Relaxed structures: PuOF

In PuOF, a fraction x of the O atoms was replaced by S. Every composition used one cell of 12 atoms with 4 of these sites, and the atoms and the lattice relaxed.

PuOF (P4/nmm), spin-polarized, relaxed in PBEsol:
{"group": "P4/nmm", "origin": 2, "cell": {"a": 3.911, "c": 5.638}, "sites": [["F", "2b", 0.25, 0.75, 0.5], ["O", "2a", 0.25, 0.75, 0], ["Pu", "2c", 0.25, 0.25, 0.7876]]}

Pu2SOF2 (P-4m2), spin-polarized, relaxed in PBEsol:
{"group": "P-4m2", "cell": {"a": 4.172, "c": 5.844}, "sites": [["F", "1c", 0.5, 0.5, 0.5], ["F", "1d", 0, 0, 0.5], ["O", "1b", 0.5, 0.5, 0], ["Pu", "2g", 0, 0.5, 0.2389], ["S", "1a", 0, 0, 0]]}

PuSF (P4/nmm), spin-polarized, relaxed in PBEsol:
{"group": "P4/nmm", "origin": 2, "cell": {"a": 4.366, "c": 6.027}, "sites": [["F", "2b", 0.25, 0.75, 0.5], ["Pu", "2c", 0.25, 0.25, 0.7408], ["S", "2a", 0.25, 0.75, 0]]}
